Cu12Al3Sn (P-6m2)

This crystal was derived from Cu3Sn (P63/mmc) by replacing 75% of the Sn by Al in an ordered pattern.

Structure relaxed by r2SCAN in the program VASP. Relaxed separately: the machine-learned potential PET-OMat-S.

Computing times, on virtual CPUs of a shared Intel Xeon server
Method | k-points | One run
r2SCAN (VASP) | 7×7×4 | 4 min on 8 CPUs
MGGAC (VASP) | 7×7×4 | 9.5 min on 4 CPUs
PET-OMat-S | n/a | under 1 s on 1 CPU
One run is the wall time to compute the 16-atom cell from scratch, at fixed geometry with those k-points, plus any analysis of its bands, orbitals and charges, which differs between methods.

The density of states is a broadened average over interpolated bands, and can be 20% or more from the value at the Fermi level itself. The k-mesh alone can make changes of about 3% in the density of states, so its trend here is hardly resolved.

The crystal is hexagonal (P-6m2). Its primitive cell in POSCAR format:
Cu12Al3Sn
1.0
5.2439 0 0
-2.6219 4.5413 0
0 0 8.4566
Cu Al Sn
12 3 1
Direct
0.8377 0.6755 0.133
0.8377 0.6755 0.617
0.1666 0.3332 0.375
0.1654 0.3309 0.875
0.1666 0.8334 0.375
0.1654 0.8346 0.875
0.8377 0.1623 0.133
0.8377 0.1623 0.617
0.3245 0.1623 0.133
0.3245 0.1623 0.617
0.6668 0.8334 0.375
0.6691 0.8346 0.875
0.3333 0.6667 0.128
0.3333 0.6667 0.622
0.6667 0.3333 0.375
0.6667 0.3333 0.875

At 0 K, PET-OMat-S finds no imaginary vibration in a supercell of 64 atoms. Its r2SCAN energy of mixing from Cu3Sn and Cu3Al in the P63/mmc structure is +18 meV/atom.

Method | Formation energy (eV/atom) | Volume per atom (Å³) | Bulk modulus (GPa) | Density of states within 0.4 eV of E_F (states/eV per atom)
r2SCAN | −0.125 | 12.59 | n/a | 0.27
PET-OMat-S | −0.129 | 12.91 | 124 | n/a

It has no band gap in r2SCAN, and the states at the Fermi level are mainly Cu d and Cu p.